Pd2S2IBr3 (Pm)

This crystal was modelled from PdTeI2 (P-1) by replacing 75% of the I by Br in an ordered pattern, then replacing Te by S.

Method
Structure relaxed by r2SCAN+rVV10 in our DFT code. Relaxed separately: rVV10 (our DFT code).

Computing times, on virtual CPUs of a shared AMD EPYC server
Method | k-points | One run
r2SCAN+rVV10 (our DFT code) | 7×4×3 | 61 s on 1 CPU
r2SCAN+rVV10 (VASP) | 7×4×3 | not given
rVV10 (our DFT code) | 7×4×3 | 36 s on 1 CPU
r2SCAN (GPAW) | 7×4×3 | not given
HLE17 (VASP) | 7×4×3 | not given
HISS+SOC (our DFT code) | 4×2×2 | 6.9 min on 2 CPUs
One run is the wall time to compute the 8-atom cell from scratch, at fixed geometry with those k-points, plus any analysis of its bands, orbitals and charges, which differs between methods.

A machine-learned potential finds that this structure, once disturbed, distorts and gains at least 43 meV per atom. The formation energy's elemental references include the Br2 molecule, the I2 molecule and the S8 molecule.

Structure
data_Pd2S2IBr3
_symmetry_space_group_name_H-M 'Pm'
_symmetry_Int_Tables_number 6
_cell_length_a 6.488
_cell_length_b 3.571
_cell_length_c 8.799
_cell_angle_alpha 90
_cell_angle_beta 111.07
_cell_angle_gamma 90
loop_
_atom_site_label
_atom_site_fract_x
_atom_site_fract_y
_atom_site_fract_z
Pd1 0.267 0.5 0.508
Pd2 0.7254 0 0.4849
S1 0.6511 0.5 0.6455
S2 0.3408 0 0.3502
Br1 0.8621 0.5 0.3128
Br2 0.1359 0 0.6821
Br3 0.3108 0.5 0.1048
I1 0.707 0 0.9116

Pd has 3 Br at 2.57 to 2.69 and 3 S at 2.35 to 2.43 Å.

Properties
Method | Formation energy (eV/atom) | Volume per atom (Å³) | Highest TO phonon at Γ (cm⁻¹)
r2SCAN+rVV10 | −0.381 | 23.78 | 341
rVV10 | −0.403 | 24.72 | 309

It has no band gap in r2SCAN+rVV10.

Stability
At 0 K, r2SCAN+rVV10 finds it unstable, with imaginary vibration at the zone centre (down to 98i cm⁻¹).